Relaxed structures: TaNb3P4

Biaxial strain was applied to TaNb3P4 in the (010) plane. Positive strain is tensile. Indices refer to the conventional cell of the ordered crystal (C2). On the tetragonal axes of the simpler crystal in which Nb and Ta aren't told apart, (010) is of the type {001}. The atoms and the rest of the lattice relaxed, so that the only stress is the imposed one.

TaNb3P4 (C2), -3% biaxial strain in the (010) plane, relaxed in PBEsol (VASP):
{"group": "C2", "cell": {"a": 4.551, "b": 11.62, "c": 4.551, "beta": 90.09}, "sites": [["Nb", "2b", 0, 0.4983, 0.5], ["Nb", "4c", 0.2494, 0.2487, 0.7501], ["P", "2a", 0, 0.584, 0], ["P", "2b", 0, 0.084, 0.5], ["P", "4c", 0.2494, 0.834, 0.7499], ["Ta", "2a", 0, 0.9987, 0]]}

TaNb3P4 (C2), -1.5% biaxial strain in the (010) plane, relaxed in PBEsol (VASP):
{"group": "C2", "cell": {"a": 4.621, "b": 11.447, "c": 4.621, "beta": 90.09}, "sites": [["Nb", "2b", 0, 0.4991, 0.5], ["Nb", "4c", 0.2493, 0.2495, 0.7502], ["P", "2a", 0, 0.5832, 0], ["P", "2b", 0, 0.0832, 0.5], ["P", "4c", 0.2493, 0.8332, 0.7499], ["Ta", "2a", 0, 0.9996, 0]]}

TaNb3P4 (C2), +1.5% biaxial strain in the (010) plane, relaxed in PBEsol (VASP):
{"group": "C2", "cell": {"a": 4.762, "b": 11.122, "c": 4.762, "beta": 90.09}, "sites": [["Nb", "2b", 0, 0.5003, 0.5], ["Nb", "4c", 0.2492, 0.2508, 0.7503], ["P", "2a", 0, 0.5818, 0], ["P", "2b", 0, 0.0818, 0.5], ["P", "4c", 0.2492, 0.8319, 0.7499], ["Ta", "2a", 0, 0.0012, 0]]}

TaNb3P4 (C2), +3% biaxial strain in the (010) plane, relaxed in PBEsol (VASP):
{"group": "C2", "cell": {"a": 4.833, "b": 10.996, "c": 4.833, "beta": 90.09}, "sites": [["Nb", "2b", 0, 0.5009, 0.5], ["Nb", "4c", 0.2491, 0.2512, 0.7503], ["P", "2a", 0, 0.5813, 0], ["P", "2b", 0, 0.0813, 0.5], ["P", "4c", 0.249, 0.8315, 0.7501], ["Ta", "2a", 0, 0.0017, 0]]}

TaNb3P4 (C2), +3% biaxial strain in the (010) plane, other dimensions held, relaxed in PBEsol (VASP):
{"group": "C2", "cell": {"a": 4.833, "b": 11.276, "c": 4.833, "beta": 90.09}, "sites": [["Nb", "2b", 0, 0.5001, 0.5], ["Nb", "4c", 0.2491, 0.2506, 0.7503], ["P", "2a", 0, 0.5819, 0], ["P", "2b", 0, 0.0819, 0.5], ["P", "4c", 0.2491, 0.8322, 0.7501], ["Ta", "2a", 0, 0.001, 0]]}
